Relaxed structures: SnGe

In SnGe, one Sn atom in 16 was replaced by B, Al or Sb. All runs used one cell of 32 atoms, in which the atoms and the lattice relaxed.

Al substituting for Sn in SnGe (F-43m), 1 in 16, relaxed in PBEsol (Quantum ESPRESSO):
{"group": "I-43m", "cell": {"a": 12.185}, "sites": [["Al", "2a", 0, 0, 0], ["Ge", "8c", 0.1184, 0.1184, 0.8816], ["Ge", "24g", 0.1255, 0.1255, 0.3743], ["Sn", "6b", 0, 0, 0.5], ["Sn", "24g", 0.0021, 0.2481, 0.7519]]}
